Cubic Cs2KRuH6 from first principles

This crystal was built from Cs2KIrH6 (Fm-3m) by replacing Ir by Ru.

How was it computed?
r2SCAN: meta-GGA DFT (our DFT code), gave the structure
HSE06: hybrid DFT (our DFT code), relaxed for itself
PBEsol: plane-wave DFT (VASP), relaxed for itself

Computing times, on virtual CPUs of a shared AMD EPYC server
Method | k-points | One run
r2SCAN (our DFT code) | 6×6×6 | 40 s on 1 CPU
r2SCAN (VASP) | 6×6×6 | not given
PBEsol (VASP) | 6×6×6 | not given
r2SCAN+rVV10 (our DFT code) | 6×6×6 | 32 s on 1 CPU
r2SCAN+SOC (VASP) | 6×6×6 | not given
HSE06 (our DFT code) | 6×6×6 | 44 s on 6 CPUs
PBEsol+DMFT (w2dynamics) | 8×8×8 | not given
One run is the wall time to compute the 10-atom cell from scratch, at fixed geometry with those k-points, plus any analysis of its bands, orbitals and charges, which differs between methods. DMFT's k-points and times are for primitive cells, which can have fewer atoms, and one run covers its bands and all the iterations of its loop.

HSE06 tends to make a metal's bands too wide and its moments too large, so a GGA is often nearer to measurement. The density of states is a broadened average over interpolated bands, and can be 20% or more from the value at the Fermi level itself. Bulk Cs2KRuH6 was computed with parallel spins. At its relaxed geometry under PBEsol, the lower of two antiparallel starts ends within 15 meV per magnetic atom, so the true order is left open. A review of the runs doubts the band gap, density of states and formation energy from r2SCAN (our DFT code), r2SCAN+rVV10 (our DFT code) and HSE06 (our DFT code), as the run may have ended in a false, metastable or unconverged electronic or spin state.

What does the calculation predict?
Formation energy (eV/atom): r2SCAN gives −0.204, HSE06 gives −0.144, PBEsol gives −0.157
Spin moment per atom (μB): r2SCAN gives 0.10, HSE06 gives 0.10, PBEsol gives 0.10
Volume per atom (Å³): r2SCAN gives 17.72, HSE06 gives 17.84, PBEsol gives 17.05
Bulk modulus (GPa): PBEsol gives 23
Density of states at E_F (states/eV per atom): r2SCAN gives 0.78, HSE06 gives 0.74, PBEsol gives 0.76
Shear modulus (GPa): PBEsol gives 13

It has no band gap in r2SCAN, and the states at the Fermi level are mainly Ru d. It has none in HSE06 either. Dynamical mean-field theory (PBEsol+DMFT in w2dynamics; U = 4.7 eV and J = 0.62 eV on Ru d) describes the paramagnet at 600 K. Such results depend on U and J, and a gap is typically 0.6 eV off. The paramagnet is an insulator, whose states are 97% Ru d just below the gap and 96% just above. It has a gap of about 1.2 eV and unscreened d moments of up to 1.1 μB.

What is known of its stability?
At 0 K, r2SCAN finds it unstable, with imaginary vibration at the zone centre (down to 849i cm⁻¹), though r2SCAN in the program VASP finds no imaginary vibration at the zone centre.

Where are the atoms?
{"space_group": "Fm-3m (No. 225)", "abc_angstrom": [8.916, 8.916, 8.916], "angles": [90, 90, 90], "sites": [["H", "24e", 0, 0, 0.3058], ["K", "4a", 0, 0, 0], ["Cs", "8c", 0.25, 0.25, 0.25], ["Ru", "4b", 0, 0, 0.5]]}